Relaxed structures: MnFeB2

Films of MnFeB2 with (100) faces were cut to different thicknesses. Each has the bulk's composition, and bare surfaces. Indices refer to the conventional cell of the ordered crystal (Pmn21). The in-plane lattice was held at the bulk's, and all atoms relaxed.

The (100) surface of MnFeB2 (Pmn21), 4.4 Å film, spin-polarized, relaxed in PBEsol:
12
Lattice="5.3132 0 0 0 4.0285 0 0 0 15.9546" pbc="T T F"
Mn 0.397 0.442 6.507
B 1.17 2.453 6.548
B 3.74 3.6 6.547
Fe 3.046 1.561 6.63
B 4.194 0.52 7.977
B 1.526 1.487 7.977
Mn 4.939 2.521 7.977
Fe 2.26 3.531 7.977
Fe 3.046 1.561 9.325
Mn 0.397 0.442 9.448
B 1.17 2.453 9.407
B 3.74 3.6 9.407

The (100) surface of MnFeB2 (Pmn21), 5.9 Å film, spin-polarized, relaxed in PBEsol:
16
Lattice="5.3132 0 0 0 4.0285 0 0 0 17.4319" pbc="T T F"
Mn 0.408 0.444 6.498
B 3.703 3.599 6.549
B 1.207 2.461 6.554
Fe 3.057 1.563 6.664
Mn 4.951 2.515 7.909
B 4.189 0.486 7.972
B 1.52 1.509 7.989
Fe 2.248 3.537 8.004
Fe 3.065 1.523 9.428
B 3.793 3.523 9.443
Mn 0.362 0.501 9.523
B 1.124 2.501 9.46
Fe 2.256 3.577 10.768
B 4.107 0.447 10.877
B 1.61 1.585 10.883
Mn 4.906 2.458 10.934

The (100) surface of MnFeB2 (Pmn21), 7.4 Å film, spin-polarized, relaxed in PBEsol:
20
Lattice="5.3132 0 0 0 4.0285 0 0 0 18.9092" pbc="T T F"
Mn 0.41 0.446 6.498
B 3.687 3.604 6.546
B 1.209 2.464 6.561
Fe 3.053 1.558 6.66
Mn 4.941 2.51 7.888
B 4.176 0.485 7.972
B 1.532 1.511 7.997
Fe 2.255 3.533 8.031
Mn 0.348 0.507 9.455
Fe 3.072 1.525 9.455
B 1.114 2.489 9.455
B 3.818 3.54 9.455
B 4.176 0.485 10.937
B 1.532 1.511 10.912
Fe 2.255 3.533 10.879
Mn 4.941 2.51 11.022
Fe 3.053 1.558 12.25
B 1.209 2.464 12.348
Mn 0.41 0.446 12.411
B 3.687 3.604 12.363

The (100) surface of MnFeB2 (Pmn21), 8.9 Å film, spin-polarized, relaxed in PBEsol:
24
Lattice="5.3132 0 0 0 4.0285 0 0 0 20.3865" pbc="T T F"
Mn 0.41 0.446 6.496
B 3.708 3.599 6.544
B 1.207 2.465 6.556
Fe 3.06 1.557 6.654
Mn 4.946 2.512 7.902
B 4.176 0.486 7.975
B 1.537 1.516 7.99
Fe 2.257 3.539 8.005
Mn 0.37 0.499 9.448
Fe 3.061 1.519 9.458
B 1.147 2.49 9.458
B 3.797 3.544 9.457
B 4.166 0.476 10.929
B 1.517 1.53 10.93
Mn 4.943 2.514 10.938
Fe 2.252 3.533 10.929
Fe 3.056 1.524 12.381
B 1.137 2.5 12.411
B 3.777 3.53 12.396
Mn 0.367 0.497 12.485
Fe 2.253 3.571 13.733
B 4.107 0.45 13.831
B 1.605 1.584 13.842
Mn 4.903 2.46 13.89
